Computed properties of Hf3TiBi2P2 (P3m1)

The starting structure is a calculated one from the Open Quantum Materials Database.

How was it computed?
We optimised the atoms and lattice with plane-wave r2SCAN in our DFT code, keeping the symmetry. For comparison we relaxed it with PBEsol (our DFT code), the hybrid HISS+SOC (our DFT code) and the machine-learned potential PET-MAD-S 1.6.

Computing times, on virtual CPUs of a shared AMD EPYC server
Method | k-points | One run
r2SCAN (our DFT code) | 11×11×3 | 79 s on 1 CPU
r2SCAN (VASP) | 11×11×3 | not given
PBEsol (our DFT code) | 11×11×3 | 60 s on 1 CPU
r2SCAN+SOC (our DFT code) | 11×11×3 | 1.8 min on 2 CPUs
TASK (VASP) | 11×11×3 | not given
HSE06 (our DFT code) | 10×10×3 | 65 s on 8 CPUs
HISS+SOC (our DFT code) | 10×10×3 | 6.7 min on 16 CPUs
PET-MAD-S 1.6 | n/a | under 1 s on 1 CPU
PBEsol+DMFT (w2dynamics) | 10×10×2 | not given
One run is the wall time to compute the 8-atom cell from scratch, at fixed geometry with those k-points, plus any analysis of its bands, orbitals and charges, which differs between methods. DMFT's k-points and times are for primitive cells, which can have fewer atoms, and one run covers its bands and all the iterations of its loop.

The formation energy's elemental references include orthorhombic P. HISS+SOC tends to make a metal's bands too wide and its moments too large, so a GGA is often nearer to measurement. HISS is a doubly range-separated hybrid on PBE, with exact exchange only at middle range. The density of states is a broadened average over interpolated bands, and can be 20% or more from the value at the Fermi level itself.

Where are the atoms?
The crystal is trigonal (P3m1). Its primitive cell in extended XYZ format, in Å:
8
Lattice="1.8992 -3.2895 0 -3.7983 0 0 0 0 -13.2201" pbc="T T T"
P 0 -2.193 -7.798
P 0 -2.193 -1.322
Ti -1.899 -1.096 -2.491
Hf 0 0 -13.209
Hf 0 0 -9.123
Hf -1.899 -1.096 -6.471
Bi 0 0 -4.403
Bi -1.899 -1.096 -11.162

What does the calculation predict?
Method | Formation energy (eV/atom) | Bulk modulus (GPa) | Density of states within 0.4 eV of E_F (states/eV per atom) | Shear modulus (GPa)
r2SCAN | −0.897 | n/a | 0.34 | n/a
PBEsol | −0.873 | 120 | 0.37 | 67
HISS+SOC | n/a | n/a | 0.21 | n/a
PET-MAD-S 1.6 | −0.901 | 116 | n/a | 67

What is known of its stability?
At 0 K, PBEsol finds no imaginary vibration at the zone centre.